Relaxed structures: Hf2SnSe6

In Hf2SnSe6, every Hf atom was replaced by Ti, Zr or Nb. Each began in the structure of Hf2SnSe6, and the atoms and the lattice relaxed within its symmetry.

Hf2SnSe6 (P-3m1), relaxed in r2SCAN+D3(BJ) (our DFT code):
{"group": "P-3m1", "cell": {"a": 3.774, "c": 18.682}, "sites": [["Hf", "2c", 0, 0, 0.1657], ["Se", "2d", "1/3", "2/3", 0.2486], ["Se", "2d", "1/3", "2/3", 0.5851], ["Se", "2d", "1/3", "2/3", 0.9171], ["Sn", "1b", 0, 0, 0.5]]}

Hf2SnSe6 (P-3m1), relaxed in r2SCAN+rVV10+SOC (our DFT code):
{"group": "P-3m1", "cell": {"a": 3.774, "c": 18.687}, "sites": [["Hf", "2c", 0, 0, 0.1655], ["Se", "2d", "1/3", "2/3", 0.2484], ["Se", "2d", "1/3", "2/3", 0.5852], ["Se", "2d", "1/3", "2/3", 0.9173], ["Sn", "1b", 0, 0, 0.5]]}

Hf2SnSe6 (P-3m1), relaxed in HSE06+D3(BJ) (our DFT code):
{"group": "P-3m1", "cell": {"a": 3.729, "c": 17.97}, "sites": [["Hf", "2c", 0, 0, 0.166], ["Se", "2d", "1/3", "2/3", 0.2529], ["Se", "2d", "1/3", "2/3", 0.5879], ["Se", "2d", "1/3", "2/3", 0.9208], ["Sn", "1b", 0, 0, 0.5]]}

Hf2SnSe6 (P-3m1), relaxed in rev-vdW-DF2 (CP2K):
{"group": "P-3m1", "cell": {"a": 3.802, "c": 18.665}, "sites": [["Hf", "2c", 0, 0, 0.1663], ["Se", "2d", "1/3", "2/3", 0.2499], ["Se", "2d", "1/3", "2/3", 0.5881], ["Se", "2d", "1/3", "2/3", 0.9175], ["Sn", "1b", 0, 0, 0.5]]}

Ti2SnSe6 (P-3m1), relaxed in rVV10 (our DFT code):
{"group": "P-3m1", "cell": {"a": 3.711, "c": 18.199}, "sites": [["Se", "2d", "1/3", "2/3", 0.2448], ["Se", "2d", "1/3", "2/3", 0.5922], ["Se", "2d", "1/3", "2/3", 0.9197], ["Sn", "1b", 0, 0, 0.5], ["Ti", "2c", 0, 0, 0.1626]]}

Ti2SnSe6 (P-3m1), relaxed in r2SCAN+rVV10+SOC (our DFT code):
{"group": "P-3m1", "cell": {"a": 3.652, "c": 18.384}, "sites": [["Se", "2d", "1/3", "2/3", 0.2428], ["Se", "2d", "1/3", "2/3", 0.5888], ["Se", "2d", "1/3", "2/3", 0.918], ["Sn", "1b", 0, 0, 0.5], ["Ti", "2c", 0, 0, 0.1624]]}

Ti2SnSe6 (P-3m1), relaxed in HSE06+D3(BJ) (our DFT code):
{"group": "P-3m1", "cell": {"a": 3.594, "c": 17.61}, "sites": [["Se", "2d", "1/3", "2/3", 0.2461], ["Se", "2d", "1/3", "2/3", 0.5924], ["Se", "2d", "1/3", "2/3", 0.9215], ["Sn", "1b", 0, 0, 0.5], ["Ti", "2c", 0, 0, 0.1623]]}

Zr2SnSe6 (P-3m1), relaxed in r2SCAN+D3(BJ) (our DFT code):
{"group": "P-3m1", "cell": {"a": 3.798, "c": 18.572}, "sites": [["Se", "2d", "1/3", "2/3", 0.25], ["Se", "2d", "1/3", "2/3", 0.5852], ["Se", "2d", "1/3", "2/3", 0.9182], ["Sn", "1b", 0, 0, 0.5], ["Zr", "2c", 0, 0, 0.1659]]}

Zr2SnSe6 (P-3m1), relaxed in rVV10 (our DFT code):
{"group": "P-3m1", "cell": {"a": 3.853, "c": 18.513}, "sites": [["Se", "2d", "1/3", "2/3", 0.2516], ["Se", "2d", "1/3", "2/3", 0.5882], ["Se", "2d", "1/3", "2/3", 0.9196], ["Sn", "1b", 0, 0, 0.5], ["Zr", "2c", 0, 0, 0.1659]]}

Zr2SnSe6 (P-3m1), relaxed in r2SCAN+rVV10+SOC (our DFT code):
{"group": "P-3m1", "cell": {"a": 3.801, "c": 18.602}, "sites": [["Se", "2d", "1/3", "2/3", 0.25], ["Se", "2d", "1/3", "2/3", 0.5852], ["Se", "2d", "1/3", "2/3", 0.9181], ["Sn", "1b", 0, 0, 0.5], ["Zr", "2c", 0, 0, 0.1659]]}

Zr2SnSe6 (P-3m1), relaxed in HSE06+D3(BJ) (our DFT code):
{"group": "P-3m1", "cell": {"a": 3.741, "c": 17.858}, "sites": [["Se", "2d", "1/3", "2/3", 0.2539], ["Se", "2d", "1/3", "2/3", 0.5882], ["Se", "2d", "1/3", "2/3", 0.9218], ["Sn", "1b", 0, 0, 0.5], ["Zr", "2c", 0, 0, 0.166]]}

Nb2SnSe6 (P-3m1), relaxed in rVV10 (our DFT code):
{"group": "P-3m1", "cell": {"a": 3.675, "c": 18.618}, "sites": [["Nb", "2c", 0, 0, 0.1651], ["Se", "2d", "1/3", "2/3", 0.2518], ["Se", "2d", "1/3", "2/3", 0.5909], ["Se", "2d", "1/3", "2/3", 0.9217], ["Sn", "1b", 0, 0, 0.5]]}

Nb2SnSe6 (P-3m1), relaxed in r2SCAN+rVV10+SOC (our DFT code):
{"group": "P-3m1", "cell": {"a": 3.616, "c": 18.678}, "sites": [["Nb", "2c", 0, 0, 0.1648], ["Se", "2d", "1/3", "2/3", 0.25], ["Se", "2d", "1/3", "2/3", 0.5881], ["Se", "2d", "1/3", "2/3", 0.9205], ["Sn", "1b", 0, 0, 0.5]]}

Nb2SnSe6 (P-3m1), relaxed in HSE06+D3(BJ) (our DFT code):
{"group": "P-3m1", "cell": {"a": 3.537, "c": 17.867}, "sites": [["Nb", "2c", 0, 0, 0.1645], ["Se", "2d", "1/3", "2/3", 0.2541], ["Se", "2d", "1/3", "2/3", 0.5923], ["Se", "2d", "1/3", "2/3", 0.9251], ["Sn", "1b", 0, 0, 0.5]]}

Nb2SnSe6 (P-3m1), relaxed in rev-vdW-DF2 (CP2K):
{"group": "P-3m1", "cell": {"a": 3.647, "c": 18.668}, "sites": [["Nb", "2c", 0, 0, 0.1651], ["Se", "2d", "1/3", "2/3", 0.2515], ["Se", "2d", "1/3", "2/3", 0.5907], ["Se", "2d", "1/3", "2/3", 0.9214], ["Sn", "1b", 0, 0, 0.5]]}

Ti2SnSe6 (P-3m1), held on the lattice of Hf2SnSe6, relaxed in r2SCAN+D3(BJ) (our DFT code):
{"group": "P-3m1", "cell": {"a": 3.775, "c": 18.677}, "sites": [["Se", "2d", "1/3", "2/3", 0.2381], ["Se", "2d", "1/3", "2/3", 0.5854], ["Se", "2d", "1/3", "2/3", 0.9149], ["Sn", "1b", 0, 0, 0.5], ["Ti", "2c", 0, 0, 0.1615]]}

Ti2SnSe6 (P-3m1), held on the lattice of Hf2SnSe6, relaxed in rVV10 (our DFT code):
{"group": "P-3m1", "cell": {"a": 3.835, "c": 18.59}, "sites": [["Se", "2d", "1/3", "2/3", 0.2402], ["Se", "2d", "1/3", "2/3", 0.5887], ["Se", "2d", "1/3", "2/3", 0.916], ["Sn", "1b", 0, 0, 0.5], ["Ti", "2c", 0, 0, 0.1622]]}

Ti2SnSe6 (P-3m1), held on the lattice of Hf2SnSe6, relaxed in r2SCAN+rVV10+SOC (our DFT code):
{"group": "P-3m1", "cell": {"a": 3.775, "c": 18.684}, "sites": [["Se", "2d", "1/3", "2/3", 0.2386], ["Se", "2d", "1/3", "2/3", 0.5855], ["Se", "2d", "1/3", "2/3", 0.9147], ["Sn", "1b", 0, 0, 0.5], ["Ti", "2c", 0, 0, 0.1619]]}

Ti2SnSe6 (P-3m1), held on the lattice of Hf2SnSe6, relaxed in HSE06+D3(BJ) (our DFT code):
{"group": "P-3m1", "cell": {"a": 3.73, "c": 17.96}, "sites": [["Se", "2d", "1/3", "2/3", 0.2418], ["Se", "2d", "1/3", "2/3", 0.5885], ["Se", "2d", "1/3", "2/3", 0.9175], ["Sn", "1b", 0, 0, 0.5], ["Ti", "2c", 0, 0, 0.1621]]}
